Relaxed structures: SrPt2

In SrPt2, one Sr atom in 8 was replaced by Zr, Ba or La. All runs used one cell of 24 atoms, in which the atoms and the lattice relaxed.

SrPt2 (Fd-3m), relaxed in PBE (VASP):
{"group": "Fd-3m", "origin": 2, "cell": {"a": 7.879}, "sites": [["Pt", "16d", 0, 0, 0.5], ["Sr", "8a", 0.125, 0.125, 0.125]]}

SrPt2 (Fd-3m), relaxed in revTPSS (VASP):
{"group": "Fd-3m", "origin": 2, "cell": {"a": 7.775}, "sites": [["Pt", "16d", 0, 0, 0.5], ["Sr", "8a", 0.125, 0.125, 0.125]]}

Zr substituting for Sr in SrPt2 (Fd-3m), 1 in 8, relaxed in PBE (VASP):
{"group": "P-43m", "cell": {"a": 7.834}, "sites": [["Pt", "4e", 0.374, 0.374, 0.374], ["Pt", "12i", 0.1198, 0.1198, 0.3648], ["Sr", "3c", 0, 0.5, 0.5], ["Sr", "4e", 0.253, 0.253, 0.747], ["Zr", "1a", 0, 0, 0]]}

Zr substituting for Sr in SrPt2 (Fd-3m), 1 in 8, relaxed in revTPSS (VASP):
{"group": "P-43m", "cell": {"a": 7.732}, "sites": [["Pt", "4e", 0.374, 0.374, 0.374], ["Pt", "12i", 0.1202, 0.1202, 0.3656], ["Sr", "3c", 0, 0.5, 0.5], ["Sr", "4e", 0.2533, 0.2533, 0.7467], ["Zr", "1a", 0, 0, 0]]}

Ba substituting for Sr in SrPt2 (Fd-3m), 1 in 8, relaxed in PBE (VASP):
{"group": "P-43m", "cell": {"a": 7.899}, "sites": [["Ba", "1a", 0, 0, 0], ["Pt", "4e", 0.3754, 0.3754, 0.3754], ["Pt", "12i", 0.1269, 0.1269, 0.3784], ["Sr", "3c", 0, 0.5, 0.5], ["Sr", "4e", 0.2504, 0.2504, 0.7496]]}

Ba substituting for Sr in SrPt2 (Fd-3m), 1 in 8, relaxed in revTPSS (VASP):
{"group": "P-43m", "cell": {"a": 7.793}, "sites": [["Ba", "1a", 0, 0, 0], ["Pt", "4e", 0.3754, 0.3754, 0.3754], ["Pt", "12i", 0.1266, 0.1266, 0.378], ["Sr", "3c", 0, 0.5, 0.5], ["Sr", "4e", 0.25, 0.25, 0.75]]}

La substituting for Sr in SrPt2 (Fd-3m), 1 in 8, relaxed in PBE (VASP):
{"group": "P-43m", "cell": {"a": 7.878}, "sites": [["La", "1a", 0, 0, 0], ["Pt", "4e", 0.3745, 0.3745, 0.3745], ["Pt", "12i", 0.1233, 0.1233, 0.3721], ["Sr", "3c", 0, 0.5, 0.5], ["Sr", "4e", 0.2531, 0.2531, 0.7469]]}

La substituting for Sr in SrPt2 (Fd-3m), 1 in 8, relaxed in revTPSS (VASP):
{"group": "P-43m", "cell": {"a": 7.773}, "sites": [["La", "1a", 0, 0, 0], ["Pt", "4e", 0.3746, 0.3746, 0.3746], ["Pt", "12i", 0.1235, 0.1235, 0.3725], ["Sr", "3c", 0, 0.5, 0.5], ["Sr", "4e", 0.2528, 0.2528, 0.7472]]}
